Crystal record: Ca2TiMnO6 (P4/mmm)

The starting structure is that of SrTiO3 (Pm-3m), with Sr replaced by Ca and half of the Ti replaced by Mn in one ordered arrangement.

How was it computed?
The geometry is from PBEsol (420 eV cutoff) under symmetry constraints. Values from the machine-learned potential PET-OMat-S follow a separate relaxation.

Computing times, on virtual CPUs of a shared Intel Xeon (Granite Rapids) server
Method | k-points | One run
PBEsol | 8×8×4 | 42 s on 1 CPU
r2SCAN | 8×8×4 | 96 s on 2 CPUs
HSE03 | 5×5×2 | 4.1 min on 1 CPU
PET-OMat-S | n/a | under 1 s on 1 CPU
One run is the wall time to compute the 10-atom cell from scratch, at fixed geometry with those k-points, plus any analysis of its bands, orbitals and charges, which differs between methods.

A machine-learned potential finds that this structure, once disturbed, distorts and gains at least 65 meV per atom. PBEsol often misses the gap of magnetic compounds like this one. The formation energy's elemental references include antiferromagnetic fcc Mn. Bulk Ca2TiMnO6 was computed with parallel spins. At its relaxed geometry under PBEsol, the lower of two antiparallel starts ends about 125 meV per magnetic atom lower, so the moment, gap and stability given are not the ground state's.

Where are the atoms?
The crystal is tetragonal (P4/mmm). Its primitive cell in JSON:
{"lattice_angstrom": [[3.7881, 0.0, 0.0], [0.0, 3.7881, 0.0], [0.0, 0.0, 7.5228]], "species": ["O", "O", "O", "O", "O", "O", "Ca", "Ca", "Ti", "Mn"], "fractional": [[0.0, 0.5, 0.0], [0.5, 0.0, 0.0], [0.5, 0.5, 0.7435], [0.0, 0.5, 0.5], [0.5, 0.0, 0.5], [0.5, 0.5, 0.2565], [0.0, 0.0, 0.7413], [0.0, 0.0, 0.2587], [0.5, 0.5, 0.0], [0.5, 0.5, 0.5]]}

What does the calculation predict?
Property | Method and value
Formation energy (eV/atom) | PBEsol gives −2.754
Spin moment per atom (μB) | PBEsol gives 0.30
Volume per atom (Å³) | PBEsol gives 10.79, PET-OMat-S gives 11.37
Bulk modulus (GPa) | PET-OMat-S gives 156

It has no band gap in PBEsol, and the states at the Fermi level are mainly Mn d and O p.

What is known of its stability?
At 0 K, PET-OMat-S finds it unstable, with imaginary vibration at the zone centre (down to 92i cm⁻¹).